SrAg2Bi2 (P4/nmm)

The starting structure is a calculated one from the Open Quantum Materials Database.

r2SCAN: meta-GGA DFT (our DFT code), gave the structure
PBEsol: plane-wave DFT (our DFT code), relaxed for itself
MACE-MPA-0: machine-learned potential, relaxed for itself

Computing times, on virtual CPUs of a shared AMD EPYC server
Method | k-points | One run
r2SCAN (our DFT code) | 7×7×3 | 55 s on 1 CPU
r2SCAN (VASP) | 7×7×3 | not given
PBEsol (our DFT code) | 7×7×3 | 42 s on 1 CPU
HSE06 (our DFT code) | 7×7×3 | 97 s on 8 CPUs
MACE-MPA-0 | n/a | under 1 s on 1 CPU
One run is the wall time to compute the 10-atom cell from scratch, at fixed geometry with those k-points, plus any analysis of its bands, orbitals and charges, which differs between methods.

The density of states is a broadened average over interpolated bands, and can be 20% or more from the value at the Fermi level itself.

Tetragonal, P4/nmm (No. 129, origin choice 1), with a = 4.778 Å, c = 12.443 Å
Sr 2c (1/2, 0, 0.2327)
Ag 2a (0, 0, 0), 2c (0, 1/2, 0.3578)
Bi 2b (0, 0, 1/2), 2c (0, 1/2, 0.1358)

Property | Method and value
Formation energy (eV/atom) | r2SCAN gives −0.381, PBEsol gives −0.353, MACE-MPA-0 gives −0.357
Volume per atom (Å³) | r2SCAN gives 28.41, PBEsol gives 27.42, MACE-MPA-0 gives 29.15
Density of states at E_F (states/eV per atom) | r2SCAN gives 0.26, PBEsol gives 0.27
Highest phonon at Γ (cm⁻¹) | PBEsol gives 156, MACE-MPA-0 gives 137

It has no band gap in r2SCAN. It has none in HSE06 either. r2SCAN+D4+SOC in our DFT code has no result, as its dispersion term jumps near this geometry.

At 0 K, PBEsol finds a vibration that is very soft or unstable.